Relaxed structures from a DFT study of interstitial Cu in GeSi (F-43m)

They can include metastable forms and reference structures, such as a clean host or a free molecule. Learned potentials proposed many of the starting structures, and made any amorphous part.

A periodic cell (CuGe27Si27, charge +1), relaxed in r2SCAN:
55
Lattice="-8.3202 0 8.3202 0 8.3202 8.3202 -8.3202 8.3202 0" pbc="T T T"
Ge -2.753 2.716 0.045
Ge -5.543 5.537 0.05
Ge -0.065 2.702 2.725
Ge -5.557 2.768 2.792
Ge -8.329 5.537 2.796
Ge -2.789 5.535 2.796
Ge -5.56 8.307 2.799
Si -4.171 4.154 4.179
Si -6.943 6.925 4.181
Si -9.729 9.686 4.187
Ge -0.038 5.522 5.544
Ge -5.553 0.024 5.564
Ge -8.327 2.771 5.564
Ge -11.078 5.541 5.58
Ge -5.557 5.533 5.562
Ge -8.326 8.308 5.562
Ge -2.792 8.303 5.564
Ge -11.102 11.088 5.561
Ge -5.565 11.062 5.556
Si -6.94 4.157 6.95
Si -4.173 6.921 6.948
Si -9.711 6.95 6.968
Si -12.474 9.713 6.962
Si -6.955 9.702 6.959
Si -9.718 12.466 6.958
Ge -8.326 5.538 8.33
Ge -11.097 8.324 8.348
Ge -5.558 8.303 8.326
Ge -0.029 8.309 8.339
Ge -13.875 11.087 8.334
Ge -8.331 11.085 8.341
Ge -11.113 13.85 8.333
Si -9.727 4.175 9.712
Si -12.474 6.948 9.735
Si -6.96 6.945 9.718
Si -15.247 9.681 9.702
Si -9.715 9.715 9.73
Si -4.192 9.693 9.726
Si -12.486 12.464 9.728
Si -6.951 12.47 9.729
Si -9.718 15.226 9.718
Ge -5.578 5.53 11.085
Ge -8.334 8.319 11.109
Ge -2.772 8.316 11.082
Ge -11.102 11.086 11.115
Si -15.33 12.415 12.431
Si -9.722 6.943 12.483
Si -12.482 9.701 12.488
Si -6.954 9.712 12.488
Si -9.717 12.473 12.495
Si -12.476 15.272 12.482
Cu -13.905 13.768 13.824
Si -9.71 9.692 15.249
Si -12.456 12.447 15.31
Si -15.268 15.26 15.279

A periodic cell (CuGe27Si27, charge -1), relaxed in r2SCAN:
55
Lattice="-8.3202 0 8.3202 0 8.3202 8.3202 -8.3202 8.3202 0" pbc="T T T"
Ge -0.032 0.011 0.034
Ge -5.563 5.535 0.03
Ge -2.774 5.546 2.776
Ge -11.071 8.319 2.764
Ge -5.546 8.317 2.772
Ge -8.324 11.082 2.779
Si -4.161 4.152 4.162
Si -6.932 6.937 4.162
Si -9.705 9.706 4.159
Ge -11.064 5.534 5.535
Ge -5.547 5.537 5.549
Ge -2.772 8.319 5.549
Ge -11.088 11.082 5.548
Ge -5.548 11.052 5.547
Ge -5.552 0.003 5.551
Ge -0.026 5.539 5.563
Ge -8.32 8.318 5.55
Si -6.935 4.153 6.935
Si -9.703 6.937 6.927
Si -4.162 6.937 6.937
Si -12.487 9.717 6.931
Si -6.933 9.701 6.936
Si -9.723 12.484 6.943
Ge -8.321 5.545 8.323
Ge -11.098 8.315 8.315
Ge -5.548 8.318 8.328
Ge -13.873 11.079 8.327
Ge -8.323 11.092 8.322
Ge -2.773 11.086 8.325
Ge -11.087 13.87 8.326
Si -9.706 4.173 9.711
Si -12.487 6.936 9.71
Si -6.929 6.936 9.707
Si -15.259 9.709 9.716
Si -9.707 9.709 9.708
Si -4.158 9.705 9.711
Si -12.473 12.481 9.69
Si -6.941 12.482 9.723
Si -9.708 15.281 9.716
Ge -5.536 5.53 11.066
Ge -8.316 8.316 11.101
Ge -11.091 11.093 11.093
Ge -5.545 11.078 11.09
Ge -8.323 13.867 11.091
Si -9.712 6.939 12.488
Si -12.479 9.701 12.479
Si -6.93 9.718 12.487
Si -15.258 12.487 12.477
Si -9.69 12.484 12.474
Si -12.485 15.263 12.479
Ge -8.328 11.08 13.871
Cu -13.886 13.89 13.877
Si -9.712 9.711 15.258
Si -12.477 12.482 15.262
Si -15.269 15.281 15.272

A periodic cell (CuGe27Si27, atomic moments summing to 0.4 μB), relaxed in r2SCAN:
55
Lattice="-8.3202 0 8.3202 0 8.3202 8.3202 -8.3202 8.3202 0" pbc="T T T"
Ge -5.555 5.532 0.048
Ge -0.049 2.713 2.75
Ge -8.332 5.538 2.792
Ge -2.786 5.535 2.792
Ge -5.557 8.31 2.793
Si -4.172 4.15 4.177
Si -6.942 6.928 4.179
Si -9.727 9.687 4.179
Ge -5.554 0.007 5.562
Ge -11.078 5.537 5.566
Ge -5.558 5.532 5.563
Ge -0.037 5.526 5.554
Ge -8.327 8.311 5.563
Ge -2.789 8.308 5.562
Ge -11.101 11.08 5.56
Ge -5.564 11.059 5.559
Si -6.944 4.151 6.949
Si -4.173 6.926 6.949
Si -9.711 6.941 6.956
Si -12.487 9.713 6.954
Si -6.951 9.702 6.957
Si -9.726 12.472 6.955
Ge -8.33 5.536 8.334
Ge -11.103 8.318 8.338
Ge -5.56 8.308 8.334
Ge -13.882 11.08 8.338
Ge -8.332 11.089 8.34
Ge -2.767 11.051 8.35
Ge -11.105 13.856 8.336
Ge -8.348 16.621 8.344
Si -9.724 4.167 9.716
Si -12.484 6.94 9.73
Si -6.953 6.938 9.72
Si -15.261 9.682 9.71
Si -9.718 9.711 9.726
Si -4.179 9.693 9.726
Si -12.487 12.47 9.716
Si -6.95 12.474 9.735
Si -9.715 15.249 9.72
Ge -5.567 5.526 11.084
Ge -8.332 8.317 11.111
Ge -11.103 11.089 11.112
Ge -5.555 11.079 11.108
Ge -11.085 16.628 11.086
Si -15.315 12.437 12.447
Si -9.723 6.938 12.49
Si -12.486 9.701 12.492
Si -6.946 9.71 12.494
Si -9.71 12.476 12.494
Si -12.487 15.263 12.487
Cu -13.894 13.783 13.836
Ge -8.334 11.08 13.885
Si -9.712 9.691 15.262
Si -12.467 12.461 15.299
Si -15.261 15.253 15.267

A periodic cell (CuGe27Si27, charge +1), relaxed in r2SCAN:
55
Lattice="-8.3202 0 8.3202 0 8.3202 8.3202 -8.3202 8.3202 0" pbc="T T T"
Ge -2.842 5.575 2.843
Ge -11.068 8.327 2.765
Ge -5.516 8.264 2.826
Si -4.196 4.138 4.198
Si -6.949 6.911 4.184
Si -9.69 9.713 4.152
Ge -5.53 0.01 5.529
Ge -11.083 5.562 5.529
Ge -8.313 8.326 5.549
Ge -2.835 8.266 5.51
Ge -11.073 11.09 5.541
Ge -5.546 11.095 5.547
Ge -5.587 5.515 5.584
Si -9.711 6.949 6.923
Si -4.184 6.909 6.948
Si -12.457 9.704 6.918
Si -6.926 9.713 6.934
Si -9.693 12.48 6.93
Si -6.979 4.127 6.975
Ge -8.345 5.577 8.35
Ge -11.086 8.322 8.321
Ge -5.537 8.328 8.321
Ge -13.82 11.077 8.329
Ge -8.312 11.091 8.316
Ge -11.076 13.863 8.312
Ge -5.548 13.864 8.314
Ge -8.318 16.607 8.294
Cu -8.571 2.568 8.557
Si -12.48 6.935 9.69
Si -6.918 6.951 9.714
Si -15.177 9.675 9.739
Si -9.7 9.713 9.699
Si -4.133 9.708 9.701
Si -12.461 12.499 9.708
Si -6.925 12.477 9.699
Si -9.701 15.255 9.705
Si -9.757 4.245 9.77
Ge -5.523 5.564 11.083
Ge -8.321 8.322 11.085
Ge -16.614 11.112 11.126
Ge -11.085 11.091 11.081
Ge -5.535 11.086 11.076
Ge -8.311 13.86 11.079
Si -9.692 6.938 12.481
Si -12.48 9.732 12.473
Si -6.919 9.704 12.458
Si -15.216 12.518 12.481
Si -9.713 12.497 12.461
Si -12.461 15.277 12.466
Ge -8.334 11.077 13.821
Ge -16.633 13.865 13.866
Si -9.748 9.671 15.174
Si -12.479 12.515 15.222
Si -15.226 15.261 15.225
Ge -11.122 11.117 16.624

A periodic cell (CuGe27Si27, charge +1), relaxed in r2SCAN:
55
Lattice="-8.3202 0 8.3202 0 8.3202 8.3202 -8.3202 8.3202 0" pbc="T T T"
Ge -2.765 2.78 0.024
Ge -5.511 5.502 0.011
Ge -5.529 2.774 2.791
Ge -8.282 5.574 2.783
Ge -11.087 8.325 2.795
Ge -2.73 5.488 2.863
Ge -5.501 8.348 2.865
Ge -8.375 11.115 2.869
Si -4.162 4.136 4.221
Si -6.911 6.942 4.197
Si -9.731 9.689 4.231
Ge -0.054 5.488 5.543
Ge -8.292 2.807 5.552
Ge -11.056 5.577 5.553
Ge -5.527 5.555 5.583
Ge -8.29 8.326 5.581
Ge -2.765 8.327 5.579
Ge -11.123 11.057 5.62
Ge -5.529 11.102 5.581
Si -6.92 4.181 6.961
Si -9.671 6.942 6.959
Si -4.146 6.947 6.967
Si -12.514 9.674 7.009
Si -6.909 9.717 6.966
Si -9.725 12.456 6.982
Ge -5.531 8.324 8.349
Ge -0.06 8.348 8.322
Ge -8.289 11.101 8.349
Ge -8.3 5.552 8.354
Ge -11.04 8.317 8.361
Ge -13.878 11.118 8.376
Ge -11.086 13.872 8.35
Cu -14.262 7.943 8.743
Si -9.692 4.164 9.723
Si -6.917 6.946 9.733
Si -9.675 9.731 9.742
Si -4.146 9.715 9.728
Si -12.467 12.501 9.743
Si -6.911 12.494 9.733
Si -9.703 15.259 9.737
Si -12.373 6.908 9.776
Si -15.294 9.791 9.79
Ge -8.301 8.325 11.117
Ge -11.054 11.128 11.11
Ge -13.86 13.875 11.12
Si -9.695 6.964 12.509
Si -6.925 9.729 12.495
Si -12.422 9.766 12.517
Si -15.231 12.485 12.508
Si -9.671 12.521 12.489
Si -12.468 15.263 12.498
Ge -5.556 8.313 13.87
Si -9.7 9.764 15.238
Si -12.426 12.499 15.243
Si -15.296 15.219 15.202

A periodic cell (CuGe27Si27, atomic moments summing to 0.4 μB), relaxed in r2SCAN:
55
Lattice="-8.3202 0 8.3202 0 8.3202 8.3202 -8.3202 8.3202 0" pbc="T T T"
Ge -2.768 2.774 0.009
Ge -5.54 5.543 0.009
Cu -8.174 8.21 2.584
Ge -2.765 5.533 2.776
Si -9.647 9.663 4.115
Si -4.132 4.133 4.154
Si -6.905 6.916 4.196
Ge -2.761 8.309 5.547
Ge -11.057 11.048 5.516
Ge -11.097 5.55 5.559
Ge -5.508 5.505 5.55
Ge -8.304 8.295 5.584
Ge -5.539 11.091 5.558
Ge -8.312 13.856 5.555
Si -6.933 4.158 6.925
Si -4.156 6.942 6.929
Si -12.443 9.702 6.905
Si -6.921 9.71 6.947
Si -9.694 12.448 6.911
Si -9.706 6.928 6.953
Ge -5.48 2.787 8.253
Ge -8.307 5.533 8.32
Ge -2.79 5.488 8.272
Ge -11.089 8.313 8.327
Ge -5.54 8.309 8.326
Ge -0.006 8.304 8.307
Ge -8.313 11.085 8.326
Si -9.694 4.165 9.708
Si -12.464 6.93 9.708
Si -6.929 6.926 9.71
Si -9.699 9.704 9.711
Si -4.163 9.715 9.705
Si -15.189 9.77 9.669
Si -12.472 12.472 9.708
Si -6.93 12.479 9.708
Si -9.767 15.215 9.676
Ge -13.824 8.32 11.098
Ge -8.315 8.307 11.096
Ge -2.803 8.296 11.089
Ge -16.603 11.104 11.078
Ge -11.085 11.086 11.095
Ge -5.547 11.088 11.094
Ge -8.327 13.836 11.097
Ge -13.858 13.855 11.091
Si -9.696 6.923 12.482
Si -12.464 9.719 12.497
Si -6.933 9.706 12.481
Si -15.238 12.488 12.49
Si -9.719 12.481 12.494
Si -12.496 15.25 12.493
Ge -8.32 11.089 13.863
Ge -13.871 16.635 13.875
Si -9.708 9.714 15.261
Si -12.476 12.485 15.265
Si -15.247 15.248 15.261

A periodic cell (CuGe64Si64, charge -1), relaxed in r2SCAN:
129
Lattice="-11.0936 0 11.0936 0 11.0936 11.0936 -11.0936 11.0936 0" pbc="T T T"
Ge -0.024 0.01 0.025
Ge -8.326 8.318 0.034
Ge -2.775 0.001 2.774
Ge -8.321 5.545 2.775
Ge -5.548 8.32 2.772
Ge -8.323 11.098 2.773
Si -4.159 4.162 4.158
Si -6.934 6.936 4.159
Si -9.71 9.71 4.155
Si -12.485 12.489 4.156
Ge -5.524 0.007 5.531
Ge -5.547 5.546 5.546
Ge -8.322 8.323 5.546
Ge -2.774 8.32 5.548
Ge -11.096 11.096 5.545
Ge -11.1 16.623 5.543
Ge -2.777 2.774 5.551
Si -6.934 4.159 6.934
Si -9.707 6.937 6.933
Si -4.159 6.935 6.934
Si -12.486 9.71 6.931
Si -6.934 9.711 6.933
Si -15.249 12.488 6.93
Si -9.708 12.488 6.933
Si -12.491 15.251 6.934
Ge -8.322 0.024 8.32
Ge -13.865 5.544 8.319
Ge -8.32 5.546 8.32
Ge -2.777 5.543 8.321
Ge -16.604 8.316 8.313
Ge -11.095 8.323 8.319
Ge -5.546 8.322 8.321
Ge -0.035 8.316 8.326
Ge -13.867 11.098 8.318
Ge -8.321 11.097 8.319
Ge -2.774 11.097 8.322
Ge -16.636 13.867 8.32
Ge -11.1 13.866 8.319
Ge -8.321 16.598 8.318
Si -9.707 4.159 9.706
Si -12.482 6.936 9.706
Si -6.934 6.937 9.707
Si -15.242 9.716 9.704
Si -9.707 9.711 9.706
Si -4.157 9.709 9.709
Si -18.028 12.498 9.706
Si -12.485 12.484 9.703
Si -6.934 12.487 9.707
Si -9.711 15.238 9.708
Si -15.252 15.253 9.704
Si -12.505 18.031 9.714
Ge -11.095 5.546 11.094
Ge -13.868 8.321 11.092
Ge -8.319 8.323 11.094
Ge -16.645 11.094 11.087
Ge -11.097 11.095 11.095
Ge -5.545 11.096 11.095
Ge -19.415 13.866 11.097
Ge -13.865 13.867 11.092
Ge -8.321 13.866 11.097
Ge -16.64 16.638 11.095
Ge -11.092 16.646 11.089
Ge -5.543 16.629 11.096
Ge -13.872 19.414 11.104
Si -12.483 4.162 12.481
Si -15.254 6.939 12.48
Si -9.707 6.936 12.481
Si -18.029 9.717 12.49
Si -12.482 9.705 12.482
Si -6.931 9.709 12.483
Si -20.804 12.488 12.485
Si -15.256 12.483 12.477
Si -9.704 12.483 12.483
Si -4.158 12.489 12.484
Si -18.031 15.253 12.482
Si -12.479 15.26 12.478
Si -6.936 15.254 12.486
Si -15.251 18.031 12.484
Si -9.716 18.032 12.5
Si -12.494 20.81 12.492
Ge -11.09 2.774 13.864
Ge -8.321 5.544 13.864
Ge -13.868 5.552 13.867
Ge -11.093 8.319 13.868
Ge -13.868 11.095 13.866
Ge -8.317 11.097 13.867
Ge -16.641 13.867 13.867
Ge -11.093 13.867 13.866
Ge -5.553 13.868 13.869
Ge -13.868 16.639 13.867
Ge -16.63 19.415 13.864
Ge -11.104 19.415 13.87
Si -9.706 9.714 15.242
Si -18.031 12.485 15.249
Si -20.801 15.252 15.245
Si -18.02 18.031 15.23
Si -12.485 18.031 15.249
Si -15.243 20.812 15.243
Si -12.481 6.937 15.254
Si -15.252 9.706 15.252
Si -12.48 12.482 15.255
Si -6.93 12.485 15.252
Si -15.257 15.26 15.255
Si -9.705 15.254 15.251
Ge -8.316 8.314 16.605
Ge -16.639 11.095 16.638
Ge -11.091 11.091 16.643
Ge -19.415 13.866 16.635
Ge -13.869 13.868 16.64
Ge -8.319 13.866 16.637
Ge -16.644 16.646 16.644
Ge -11.095 16.638 16.639
Ge -13.864 19.415 16.63
Si -12.493 9.715 18.028
Si -15.25 12.484 18.029
Si -9.709 12.495 18.024
Si -18.025 15.237 18.023
Si -12.483 15.253 18.029
Si -20.803 18.027 18.023
Si -15.23 18.031 18.018
Si -18.022 20.808 18.019
Ge -16.636 13.865 19.414
Ge -11.097 13.865 19.414
Cu -19.43 19.439 19.417
Si -12.485 12.487 20.803
Si -15.247 15.253 20.799
Si -18.027 18.029 20.799
Si -20.814 20.816 20.813
Ge -13.866 13.867 22.183

A periodic cell (CuGe64Si64, atomic moments summing to 0.4 μB), relaxed in r2SCAN:
129
Lattice="-11.0936 0 11.0936 0 11.0936 11.0936 -11.0936 11.0936 0" pbc="T T T"
Ge -2.769 2.769 0.003
Ge -5.529 5.513 0.014
Ge -8.316 8.32 0.036
Ge -2.772 0.007 2.772
Ge -5.545 2.772 2.777
Ge -0.005 2.766 2.764
Ge -8.319 5.547 2.778
Ge -2.777 5.548 2.77
Ge -11.099 8.323 2.776
Ge -5.545 8.319 2.776
Ge -8.324 11.101 2.774
Si -4.162 4.165 4.159
Si -6.934 6.938 4.163
Si -9.707 9.71 4.157
Si -12.481 12.483 4.16
Ge -5.522 0.005 5.523
Ge -8.318 2.776 5.542
Ge -2.782 2.768 5.542
Ge -5.548 5.547 5.548
Ge -0.029 5.502 5.517
Ge -11.097 5.553 5.545
Ge -13.866 8.323 5.543
Ge -8.322 8.323 5.547
Ge -2.777 8.318 5.544
Ge -11.094 11.093 5.546
Ge -8.324 13.867 5.545
Si -6.935 4.161 6.935
Si -9.707 6.938 6.933
Si -4.163 6.937 6.934
Si -12.483 9.71 6.933
Si -6.934 9.711 6.933
Si -15.253 12.485 6.931
Si -9.708 12.483 6.933
Si -12.499 15.242 6.935
Ge -8.319 0.029 8.32
Ge -11.099 2.777 8.322
Ge -5.541 2.777 8.318
Ge -13.863 5.548 8.32
Ge -8.32 5.549 8.32
Ge -2.778 5.545 8.318
Ge -16.606 8.321 8.325
Ge -11.094 8.323 8.319
Ge -5.548 8.323 8.322
Ge -0.033 8.316 8.314
Ge -13.867 11.099 8.317
Ge -8.321 11.095 8.32
Ge -2.775 11.098 8.323
Ge -11.096 13.867 8.317
Ge -5.547 13.865 8.321
Ge -8.325 16.609 8.318
Si -9.706 4.162 9.705
Si -12.479 6.938 9.706
Si -6.934 6.937 9.707
Si -15.241 9.723 9.715
Si -9.708 9.711 9.707
Si -4.159 9.709 9.707
Si -18.022 12.501 9.711
Si -12.485 12.488 9.704
Si -6.934 12.482 9.707
Si -9.717 15.247 9.714
Si -15.254 15.258 9.707
Si -12.497 18.027 9.712
Ge -8.322 2.776 11.098
Ge -11.093 5.546 11.092
Ge -5.545 5.55 11.095
Ge -13.865 8.319 11.095
Ge -8.319 8.323 11.092
Ge -2.776 8.322 11.098
Ge -16.643 11.1 11.092
Ge -11.095 11.1 11.091
Ge -5.546 11.093 11.095
Ge -0.022 11.095 11.11
Ge -13.868 13.871 11.093
Ge -8.319 13.866 11.095
Ge -11.095 16.647 11.093
Si -12.481 4.164 12.479
Si -15.255 6.938 12.479
Si -9.707 6.938 12.477
Si -18.019 9.722 12.495
Si -12.48 9.713 12.479
Si -6.934 9.709 12.482
Si -20.803 12.483 12.477
Si -15.254 12.486 12.48
Si -9.708 12.486 12.482
Si -4.161 12.484 12.481
Si -6.939 15.248 12.492
Si -18.027 15.259 12.48
Si -12.481 15.26 12.48
Si -15.251 18.033 12.483
Si -9.714 18.028 12.496
Si -12.493 20.802 12.491
Ge -8.323 5.546 13.862
Ge -11.097 8.318 13.864
Ge -5.542 8.323 13.865
Ge -13.868 11.095 13.867
Ge -8.317 11.099 13.866
Ge -16.641 13.871 13.867
Ge -11.094 13.871 13.868
Ge -13.867 16.643 13.867
Si -12.486 6.936 15.248
Si -9.716 9.72 15.241
Si -20.799 15.241 15.234
Si -18.023 18.028 15.239
Si -15.24 20.803 15.239
Si -15.256 9.714 15.256
Si -18.03 12.489 15.251
Si -12.48 12.485 15.254
Si -6.932 12.485 15.252
Si -15.254 15.26 15.254
Si -9.709 15.259 15.255
Si -12.485 18.035 15.251
Ge -8.327 8.318 16.61
Ge -16.643 11.101 16.641
Ge -11.092 11.097 16.643
Ge -13.867 13.87 16.64
Ge -16.642 16.646 16.639
Si -12.494 9.719 18.018
Si -15.251 12.486 18.027
Si -9.712 12.5 18.022
Si -18.021 15.248 18.019
Si -12.48 15.259 18.026
Si -20.842 17.998 17.988
Si -15.24 18.027 18.02
Si -18.017 20.82 18.018
Cu -19.427 19.347 19.374
Si -12.483 12.486 20.801
Si -15.239 15.245 20.794
Si -18.005 18.016 20.827
Si -20.803 20.811 20.806

A periodic cell (CuGe64Si64, charge +1), relaxed in r2SCAN:
129
Lattice="-11.0936 0 11.0936 0 11.0936 11.0936 -11.0936 11.0936 0" pbc="T T T"
Ge -0.028 0.021 0.023
Ge -2.773 2.772 0.003
Ge -5.519 5.511 0.028
Ge -8.319 8.321 0.035
Ge -2.774 0.006 2.772
Ge -5.547 2.773 2.776
Ge -0.005 2.768 2.767
Ge -8.32 5.548 2.78
Ge -2.78 5.545 2.768
Ge -11.095 8.323 2.781
Ge -5.548 8.322 2.779
Ge -8.323 11.095 2.779
Si -4.163 4.161 4.16
Si -6.934 6.935 4.163
Si -9.706 9.707 4.165
Si -12.48 12.48 4.161
Ge -5.524 0.021 5.518
Ge -8.321 2.782 5.546
Ge -2.781 2.769 5.544
Ge -5.548 5.548 5.547
Ge -0.041 5.503 5.505
Ge -11.094 5.55 5.549
Ge -13.862 8.323 5.546
Ge -8.32 8.321 5.55
Ge -2.779 8.32 5.546
Ge -11.096 11.094 5.547
Ge -5.55 11.095 5.547
Ge -8.324 13.863 5.547
Si -6.936 4.165 6.934
Si -9.708 6.935 6.934
Si -4.165 6.936 6.933
Si -12.479 9.707 6.937
Si -6.935 9.709 6.932
Si -15.254 12.483 6.941
Si -9.708 12.477 6.934
Si -12.495 15.242 6.94
Ge -8.322 0.038 8.32
Ge -11.096 2.783 8.321
Ge -5.547 2.781 8.319
Ge -13.863 5.548 8.322
Ge -2.782 5.548 8.317
Ge -8.322 5.55 8.32
Ge -16.61 8.32 8.323
Ge -11.092 8.321 8.321
Ge -5.552 8.321 8.318
Ge -0.036 8.318 8.316
Ge -13.865 11.096 8.321
Ge -8.322 11.092 8.319
Ge -2.781 11.095 8.321
Ge -11.095 13.864 8.318
Ge -5.55 13.862 8.322
Ge -8.325 16.609 8.318
Si -9.708 4.166 9.706
Si -12.479 6.937 9.707
Si -6.936 6.935 9.706
Si -15.248 9.721 9.721
Si -9.709 9.709 9.707
Si -4.167 9.706 9.703
Si -18.016 12.493 9.72
Si -12.481 12.482 9.709
Si -6.936 12.476 9.706
Si -9.722 15.248 9.72
Si -15.255 15.257 9.71
Si -12.493 18.016 9.718
Ge -8.323 2.783 11.094
Ge -11.097 5.549 11.094
Ge -5.552 5.55 11.092
Ge -13.865 8.321 11.095
Ge -8.323 8.321 11.09
Ge -2.783 8.323 11.094
Ge -16.634 11.105 11.102
Ge -11.096 11.095 11.093
Ge -5.548 11.094 11.094
Ge -13.868 13.87 11.092
Ge -8.32 13.863 11.093
Ge -11.101 16.64 11.098
Si -12.481 4.161 12.479
Si -15.253 6.942 12.484
Si -9.709 6.936 12.476
Si -18.015 9.722 12.489
Si -12.481 9.711 12.481
Si -6.938 9.707 12.476
Si -20.792 12.482 12.481
Si -15.249 12.489 12.486
Si -9.712 12.482 12.479
Si -4.164 12.481 12.479
Si -6.944 15.245 12.489
Si -18.026 15.256 12.481
Si -12.485 15.253 12.483
Si -15.257 18.023 12.479
Si -9.72 18.016 12.491
Si -12.489 20.791 12.488
Ge -8.325 5.548 13.861
Ge -11.096 8.32 13.863
Ge -5.548 8.323 13.86
Ge -13.868 11.095 13.868
Ge -8.322 11.095 13.861
Ge -16.643 13.871 13.869
Ge -11.096 13.869 13.866
Ge -13.87 16.643 13.867
Si -12.493 6.939 15.242
Si -9.722 9.721 15.246
Si -12.486 12.487 15.249
Si -6.944 12.486 15.248
Si -20.794 15.24 15.239
Si -18.018 18.017 15.243
Si -15.246 20.792 15.244
Si -15.255 9.711 15.255
Si -18.026 12.482 15.254
Si -15.254 15.255 15.252
Si -9.713 15.256 15.253
Si -12.482 18.024 15.254
Ge -8.327 8.318 16.608
Ge -11.102 11.102 16.634
Ge -13.871 13.87 16.64
Ge -16.64 16.641 16.637
Si -12.49 9.721 18.014
Si -15.256 12.481 18.023
Si -9.722 12.493 18.014
Si -18.017 15.247 18.015
Si -12.483 15.256 18.022
Si -20.852 17.985 17.98
Si -15.245 18.017 18.016
Si -18.005 20.831 18.007
Cu -19.433 19.34 19.373
Si -12.486 12.486 20.791
Si -15.245 15.243 20.791
Si -17.995 18 20.837
Si -20.82 20.826 20.822

A periodic cell (CuGe64Si64, charge +1), relaxed in r2SCAN:
129
Lattice="-11.0936 0 11.0936 0 11.0936 11.0936 -11.0936 11.0936 0" pbc="T T T"
Ge -0.001 0.001 0.001
Ge -5.548 5.549 -0.001
Ge -2.768 0.007 2.769
Ge -5.545 2.777 2.77
Ge -2.784 5.548 2.786
Ge -8.319 5.551 2.767
Ge -11.089 8.326 2.771
Ge -5.544 8.311 2.784
Ge -8.322 11.098 2.78
Ge -11.089 13.869 2.78
Si -4.168 4.157 4.169
Si -6.939 6.93 4.167
Si -9.711 9.714 4.163
Si -12.477 12.483 4.161
Ge -5.536 0.007 5.537
Ge -2.768 2.777 5.546
Ge -11.089 5.561 5.535
Ge -13.863 8.326 5.544
Ge -8.318 8.328 5.544
Ge -2.783 8.31 5.546
Ge -5.547 11.096 5.548
Ge -5.555 5.543 5.555
Ge -11.095 11.096 5.551
Si -6.949 4.149 6.949
Si -4.167 6.93 6.94
Si -9.715 6.951 6.922
Si -12.481 9.711 6.935
Si -6.933 9.712 6.934
Si -15.24 12.476 6.926
Si -9.706 12.485 6.933
Si -12.477 15.257 6.934
Ge -8.331 5.582 8.332
Ge -2.766 5.551 8.319
Ge -16.639 8.317 8.32
Ge -11.092 8.327 8.323
Ge -5.543 8.328 8.319
Ge -13.864 11.095 8.326
Ge -8.318 11.098 8.319
Ge -2.781 11.098 8.323
Ge -16.606 13.862 8.331
Ge -11.091 13.869 8.319
Ge -11.09 19.412 8.32
Cu -8.556 2.573 8.548
Si -12.491 6.946 9.699
Si -6.921 6.951 9.717
Si -15.248 9.7 9.704
Si -9.705 9.716 9.705
Si -4.162 9.714 9.712
Si -17.962 12.448 9.747
Si -12.476 12.485 9.706
Si -6.932 12.485 9.707
Si -15.238 15.269 9.716
Si -9.705 15.257 9.706
Si -12.476 18.031 9.709
Si -9.751 4.237 9.753
Ge -11.147 5.585 11.147
Ge -5.534 5.56 11.091
Ge -13.868 8.319 11.102
Ge -8.323 8.327 11.093
Ge -2.769 8.325 11.09
Ge -16.608 11.047 11.147
Ge -11.093 11.095 11.094
Ge -5.55 11.096 11.096
Ge -19.402 13.883 11.139
Ge -13.861 13.866 11.094
Ge -8.318 13.87 11.092
Ge -2.779 13.87 11.091
Ge -11.093 16.638 11.092
Ge -8.322 19.412 11.092
Si -12.5 4.149 12.501
Si -15.257 6.932 12.484
Si -9.699 6.945 12.491
Si -18.041 9.691 12.501
Si -12.479 9.711 12.48
Si -6.935 9.711 12.482
Si -20.807 12.477 12.484
Si -15.245 12.492 12.492
Si -9.705 12.485 12.476
Si -4.161 12.483 12.478
Si -18 15.284 12.491
Si -12.48 15.259 12.48
Si -6.933 15.257 12.479
Si -15.246 18.039 12.481
Si -9.711 18.029 12.476
Si -12.48 20.804 12.48
Ge -11.101 8.319 13.869
Ge -5.543 8.327 13.865
Ge -13.869 11.087 13.87
Ge -8.325 11.095 13.864
Ge -16.638 13.87 13.875
Ge -11.093 13.866 13.862
Ge -19.412 16.644 13.874
Ge -13.864 16.646 13.865
Si -9.703 9.7 15.248
Si -12.492 12.493 15.245
Si -6.925 12.475 15.241
Si -9.716 15.269 15.239
Si -12.48 18.039 15.246
Si -15.245 20.808 15.247
Si -12.482 6.932 15.258
Si -15.257 9.707 15.259
Si -18.027 12.485 15.256
Si -20.796 15.257 15.257
Si -15.252 15.267 15.253
Si -18.019 18.035 15.252
Ge -11.148 11.047 16.607
Ge -19.411 13.869 16.642
Ge -13.873 13.87 16.64
Ge -8.331 13.86 16.607
Ge -22.184 16.642 16.642
Ge -16.641 16.644 16.642
Ge -19.412 19.412 16.641
Si -12.501 9.693 18.042
Si -9.747 12.443 17.96
Si -15.256 12.486 18.028
Si -18.026 15.258 18.027
Si -12.488 15.284 18.001
Si -20.797 18.029 18.028
Si -15.251 18.034 18.02
Si -18.003 20.798 18.005
Ge -16.64 13.869 19.413
Ge -11.136 13.881 19.403
Ge -19.412 16.642 19.414
Ge -13.873 16.643 19.413
Ge -19.403 22.151 19.405
Si -12.484 12.477 20.809
Si -15.257 15.258 20.799
Si -18.028 18.03 20.799
Si -20.807 20.802 20.807
